Orthorhombic Ca3LaTaAl3O12 from first principles

Ca3LaTaAl3O12 was derived from Sr3LaTaAl3O12 (Amm2) by replacing Sr by Ca.

How was it computed?
VASP relaxed the cell in PBEsol, with PBE PAW potentials (O, Al, Ca_sv, La, Ta_pv), a 520 eV cutoff, Gaussian smearing of 0.1 eV. A copy was also relaxed with the machine-learned potential MACE-MPA-0.

Computing times, on virtual CPUs of a shared server
Method | k-points | One run
PBEsol (VASP) | 8×4×4 | 3.1 min on 4 CPUs
r2SCAN (VASP) | 8×4×4 | 3.6 min on 8 CPUs
MACE-MPA-0 | n/a | under 1 s on 1 CPU
One run is the wall time to compute the 20-atom cell from scratch, at fixed geometry with those k-points, plus any analysis of its bands, orbitals and charges, which differs between methods.

A machine-learned potential finds that this structure, once disturbed, distorts and gains at least 26 meV per atom. The density of states is a broadened average over interpolated bands, and can be 20% or more from the value at the Fermi level itself. The orbitals' densities at the program's own Fermi level add up to more than the PBEsol density of states. Two such values in three are over 10% too low, and some by half. A review of the runs doubts the density of states, as the average over energy may be centred away from the program's own Fermi level. A review of the runs doubts the density of states, as the average over energy may be far from the value at the Fermi level itself, and can even change the other way.

Where are the atoms?
The crystal is orthorhombic (Amm2). Its primitive cell in extended XYZ format, in Å:
20
Lattice="3.832 0 0 0 5.3465 5.3782 0 -5.3465 5.3782" pbc="T T T"
O 0 2.638 2.686
O 0 0 0.087
O 0 0 5.371
O 0 -2.638 2.686
O 1.916 -3.966 4.001
O 1.916 -1.337 6.714
O 1.916 -1.342 1.397
O 1.916 1.313 4.028
O 1.916 3.966 4.001
O 1.916 1.342 1.397
O 1.916 1.337 6.714
O 1.916 -1.313 4.028
Al 1.916 -2.66 8.056
Al 1.916 2.66 8.056
Al 1.916 0 5.401
Ca 0 0 7.813
Ca 0 -2.48 5.403
Ca 0 2.48 5.403
La 0 0 2.805
Ta 1.916 0 10.699

What is known of its stability?
At 0 K, MACE-MPA-0 finds it unstable, with imaginary vibration at the zone centre (down to 129i cm⁻¹).

What does the calculation predict?
Property | Method and value
Formation energy (eV/atom) | PBEsol gives −3.094, MACE-MPA-0 gives −3.143
Volume per atom (Å³) | PBEsol gives 11.02, MACE-MPA-0 gives 11.42
Density of states within 0.4 eV of E_F (states/eV per atom) | PBEsol gives 0.24

It has no band gap in PBEsol, and the states at the Fermi level are mainly O p.